Ta6C3N (R3)

The starting structure is a calculated one from the Alexandria database (agm006018231).

r2SCAN: meta-GGA DFT (VASP), gave the structure
HSE06: hybrid DFT (VASP), at the r2SCAN geometry
PET-MAD-S 1.6: machine-learned potential, relaxed for itself

Computing times, on virtual CPUs of a shared AMD EPYC server
Method | k-points | One run
r2SCAN (VASP) | 7×7×7 | not given
r2SCAN (GPAW) | 7×7×7 | 7.9 min on 8 CPUs
r2SCAN-L (VASP) | 7×7×7 | not given
MS2 (VASP) | 7×7×7 | not given
HSE06 (VASP) | 6×6×6 | not given
PET-MAD-S 1.6 | n/a | under 1 s on 1 CPU
One run is the wall time to compute the 10-atom cell from scratch, at fixed geometry with those k-points, plus any analysis of its bands, orbitals and charges, which differs between methods. HSE06 (VASP) takes its exact exchange from every second k-point along each axis.

The formation energy's elemental references include diamond-cubic C. HSE06 tends to make a metal's bands too wide and its moments too large, so a GGA is often nearer to measurement. The density of states is a broadened average over interpolated bands, and can be 20% or more from the value at the Fermi level itself.

The crystal is trigonal (R3). Its primitive cell in POSCAR format:
Ta6C3N
1.0
2.7034 1.5608 5.0165
-2.7034 1.5608 5.0165
0 -3.1216 5.0165
C N Ta
3 1 6
Direct
0.9102 0.9102 0.9102
0.5896 0.5896 0.5896
0.0903 0.0903 0.0903
0.4087 0.4087 0.4087
0.3267 0.6734 0.9999
0.6734 0.9999 0.3267
0.9999 0.3267 0.6734
0.5022 0.1725 0.8253
0.1725 0.8253 0.5022
0.8253 0.5022 0.1725

Formation energy (eV/atom): r2SCAN gives −0.782, PET-MAD-S 1.6 gives −0.806
Volume per atom (Å³): r2SCAN gives 12.70, PET-MAD-S 1.6 gives 12.69
Bulk modulus (GPa): PET-MAD-S 1.6 gives 235
Density of states at E_F (states/eV per atom): r2SCAN gives 0.43, HSE06 gives 0.34

It has no band gap in r2SCAN, and the states at the Fermi level are mainly Ta d. It has none in HSE06 either.

At 0 K, PET-MAD-S 1.6 finds no imaginary vibration in a supercell of 80 atoms.